Relaxed structures: La2YSc

One point defect at a time was put into La2YSc: Sc vacancy; Y vacancy; La vacancy (site 2 of 2). The perfect cell has 36 atoms. Its lattice was held, and the atoms relaxed.

La2YSc (Cm), relaxed in PBEsol:
{"group": "Cm", "cell": {"a": 6.096, "b": 3.52, "c": 11.518, "beta": 100.16}, "sites": [["La", "2a", 0.3276, 0.5, 0.4808], ["La", "2a", 0.4997, 0.5, 0.9998], ["Sc", "2a", 0.4125, 0, 0.2367], ["Y", "2a", 0.0808, 0.5, 0.7446]]}

A neutral Sc vacancy in La2YSc (Cm), 36-atom cell, relaxed in PBEsol:
35
Lattice="5.2797 9.1447 0 5.2797 -9.1447 0 -3.5198 2.0321 -11.3375" pbc="T T T"
La -3.474 2.006 -11.217
La -0.065 2.006 -11.163
La 3.51 8.198 -11.163
Sc 1.681 -4.953 -8.652
Sc 0.08 -2.182 -8.651
Sc 1.929 1.021 -8.651
Sc 5.13 1.02 -8.652
Sc 3.526 4.061 -8.712
Sc 3.531 -2.038 -8.639
Sc 0.089 4.205 -8.637
Sc 1.682 6.965 -8.637
La -0.063 0.036 -6.053
La 3.511 -6.182 -6.04
La 7.11 0.05 -6.04
La 1.826 -3.003 -5.851
La 3.514 -0.08 -5.851
La 5.208 -3.007 -5.838
La 1.792 3.054 -5.849
La 5.273 3.052 -5.833
La 3.531 6.066 -5.849
Y 5.273 -5.078 -2.937
Y 7.034 -2.027 -2.937
Y 1.751 1.008 -2.891
Y 5.264 1.006 -2.897
Y 8.808 1.011 -2.938
Y 3.515 4.067 -2.913
Y 7.04 4.083 -2.897
Y 5.282 7.124 -2.891
Y 3.506 -2.024 -2.81
La 3.511 -6.096 -0.054
La 7.035 0.007 -0.054
La 5.285 -3.051 -0.027
La 1.757 3.048 -0.03
La 5.292 3.041 -0.029
La 3.518 6.099 -0.03

A neutral Y vacancy in La2YSc (Cm), 36-atom cell, relaxed in PBEsol:
35
Lattice="5.2797 9.1447 0 5.2797 -9.1447 0 -3.5198 2.0321 -11.3375" pbc="T T T"
La 5.281 -1.016 -11.31
La 7.04 2.031 -11.31
La 3.515 8.131 -11.312
Sc 0.029 -2.049 -8.688
Sc 1.769 0.973 -8.673
Sc 3.562 4.078 -8.673
Sc 1.764 -5.061 -8.638
Sc 3.505 -2.046 -8.638
Sc -1.761 1.02 -8.614
Sc 5.272 1.02 -8.644
Sc -0.021 4.076 -8.641
Sc 1.756 7.112 -8.614
La 1.72 -3.025 -5.889
La 0.008 -0.048 -5.924
La 3.572 0.022 -5.858
La 5.287 2.992 -5.858
La 1.743 3.058 -5.929
La 3.566 6.114 -5.924
La 3.584 -6.066 -5.824
La 5.285 -3.119 -5.824
La 6.988 0.03 -5.843
Y 3.475 -2.017 -2.905
Y 7.065 -2.016 -2.907
Y 1.725 1.005 -2.914
Y 5.263 1.026 -2.865
Y 8.799 0.986 -2.907
Y 3.512 4.101 -2.914
Y 7.004 4.096 -2.905
Y 5.266 7.12 -2.855
La 3.559 -6.081 -0.098
La 5.286 -3.09 -0.098
La 3.512 0.002 -0.007
La 7.037 0.002 -0.023
La 1.752 3.053 -0.038
La 5.274 3.054 -0.007

A neutral La vacancy (site 2 of 2) in La2YSc (Cm), 36-atom cell, relaxed in PBEsol:
35
Lattice="5.2797 9.1447 0 5.2797 -9.1447 0 -3.5198 2.0321 -11.3375" pbc="T T T"
La -3.496 2.037 -11.294
La 0.002 2.031 -11.297
La -1.752 5.057 -11.294
La 1.768 5.097 -11.336
La 3.51 8.113 -11.336
Sc -0.016 -2.027 -8.659
Sc 3.544 -2.026 -8.661
Sc -1.733 1.011 -8.665
Sc 1.794 0.996 -8.661
Sc 5.287 0.992 -8.661
Sc 0.017 4.044 -8.665
Sc 3.508 4.076 -8.659
Sc 1.783 -5.094 -8.592
Sc 1.725 7.133 -8.585
La 5.07 -3.184 -5.888
La 1.754 -2.914 -5.899
La 0.034 0.02 -5.89
La 7.053 0.249 -5.888
La 1.759 3.009 -5.89
La 5.16 2.986 -5.899
La 3.578 6.063 -5.892
La 3.529 -0.005 -5.823
Y 7.03 -2.027 -3.028
Y 7.067 4.048 -2.976
Y 5.298 -5.099 -2.871
Y 3.528 -2.044 -2.869
Y 1.776 1.007 -2.862
Y 5.294 1.014 -2.869
Y 8.824 1.009 -2.871
Y 3.513 4.069 -2.908
Y 5.273 7.116 -2.908
La 3.529 -6.102 -0.053
La 5.307 -3.052 -0.037
La 8.78 -3.037 -0.034
La 7.056 -0.021 -0.037
